Relaxed structures: NiAg7

In NiAg7, every Ag atom was replaced by Li or Au. Each began in the structure of NiAg7, and the atoms and the lattice relaxed within its symmetry.

NiAg7 (Fm-3m), relaxed in LDA (VASP):
{"group": "Fm-3m", "cell": {"a": 7.88}, "sites": [["Ag", "4b", 0, 0, 0.5], ["Ag", "24d", 0, 0.25, 0.25], ["Ni", "4a", 0, 0, 0]]}

NiAg7 (Fm-3m), relaxed in OFR2 (VASP):
{"group": "Fm-3m", "cell": {"a": 7.994}, "sites": [["Ag", "4b", 0, 0, 0.5], ["Ag", "24d", 0, 0.25, 0.25], ["Ni", "4a", 0, 0, 0]]}

NiLi7 (Fm-3m), relaxed in PBEsol (our DFT code):
{"group": "Fm-3m", "cell": {"a": 7.966}, "sites": [["Li", "4b", 0, 0, 0.5], ["Li", "24d", 0, 0.25, 0.25], ["Ni", "4a", 0, 0, 0]]}

NiLi7 (Fm-3m), relaxed in LDA (VASP):
{"group": "Fm-3m", "cell": {"a": 7.827}, "sites": [["Li", "4b", 0, 0, 0.5], ["Li", "24d", 0, 0.25, 0.25], ["Ni", "4a", 0, 0, 0]]}

NiLi7 (Fm-3m), relaxed in OFR2 (VASP):
{"group": "Fm-3m", "cell": {"a": 7.964}, "sites": [["Li", "4b", 0, 0, 0.5], ["Li", "24d", 0, 0.25, 0.25], ["Ni", "4a", 0, 0, 0]]}

NiAu7 (Fm-3m), relaxed in LDA (VASP):
{"group": "Fm-3m", "cell": {"a": 7.984}, "sites": [["Au", "4b", 0, 0, 0.5], ["Au", "24d", 0, 0.25, 0.25], ["Ni", "4a", 0, 0, 0]]}

NiAu7 (Fm-3m), relaxed in OFR2 (VASP):
{"group": "Fm-3m", "cell": {"a": 8.061}, "sites": [["Au", "4b", 0, 0, 0.5], ["Au", "24d", 0, 0.25, 0.25], ["Ni", "4a", 0, 0, 0]]}

NiLi7 (Fm-3m), held on the lattice of NiAg7, spin-polarized, relaxed in r2SCAN (our DFT code):
{"group": "Fm-3m", "cell": {"a": 8.067}, "sites": [["Li", "4b", 0, 0, 0.5], ["Li", "24d", 0, 0.25, 0.25], ["Ni", "4a", 0, 0, 0]]}

NiLi7 (Fm-3m), held on the lattice of NiAg7, spin-polarized, relaxed in PBEsol (our DFT code):
{"group": "Fm-3m", "cell": {"a": 7.977}, "sites": [["Li", "4b", 0, 0, 0.5], ["Li", "24d", 0, 0.25, 0.25], ["Ni", "4a", 0, 0, 0]]}

NiLi7 (Fm-3m), held on the lattice of NiAg7, spin-polarized, relaxed in LDA (VASP):
{"group": "Fm-3m", "cell": {"a": 7.88}, "sites": [["Li", "4b", 0, 0, 0.5], ["Li", "24d", 0, 0.25, 0.25], ["Ni", "4a", 0, 0, 0]]}

NiLi7 (Fm-3m), held on the lattice of NiAg7, spin-polarized, relaxed in OFR2 (VASP):
{"group": "Fm-3m", "cell": {"a": 7.994}, "sites": [["Li", "4b", 0, 0, 0.5], ["Li", "24d", 0, 0.25, 0.25], ["Ni", "4a", 0, 0, 0]]}
